Relaxed structures: YAl3

In YAl3, every Al atom was replaced by Ni, Ga, Pd or Au. Each began in the structure of YAl3, and the atoms and the lattice relaxed within its symmetry.

YNi3 (Pm-3m), spin-polarized, relaxed in LDA (GPAW):
{"group": "Pm-3m", "cell": {"a": 3.744}, "sites": [["Ni", "3c", 0, 0.5, 0.5], ["Y", "1a", 0, 0, 0]]}

YNi3 (Pm-3m), spin-polarized, relaxed in r2SCAN (VASP):
{"group": "Pm-3m", "cell": {"a": 3.828}, "sites": [["Ni", "3c", 0, 0.5, 0.5], ["Y", "1a", 0, 0, 0]]}

YAu3 (Pm-3m), unstable to distortion according to a learned potential, relaxed in LDA (GPAW):
{"group": "Pm-3m", "cell": {"a": 4.245}, "sites": [["Au", "3c", 0, 0.5, 0.5], ["Y", "1a", 0, 0, 0]]}

YAu3 (Pm-3m), unstable to distortion according to a learned potential, relaxed in r2SCAN (VASP):
{"group": "Pm-3m", "cell": {"a": 4.327}, "sites": [["Au", "3c", 0, 0.5, 0.5], ["Y", "1a", 0, 0, 0]]}

YPd3 (Pm-3m), held on the lattice of YAl3, relaxed in PBEsol (VASP):
{"group": "Pm-3m", "cell": {"a": 4.221}, "sites": [["Pd", "3c", 0, 0.5, 0.5], ["Y", "1a", 0, 0, 0]]}

YPd3 (Pm-3m), held on the lattice of YAl3, relaxed in LDA (GPAW):
{"group": "Pm-3m", "cell": {"a": 4.186}, "sites": [["Pd", "3c", 0, 0.5, 0.5], ["Y", "1a", 0, 0, 0]]}

YPd3 (Pm-3m), held on the lattice of YAl3, relaxed in r2SCAN (VASP):
{"group": "Pm-3m", "cell": {"a": 4.242}, "sites": [["Pd", "3c", 0, 0.5, 0.5], ["Y", "1a", 0, 0, 0]]}
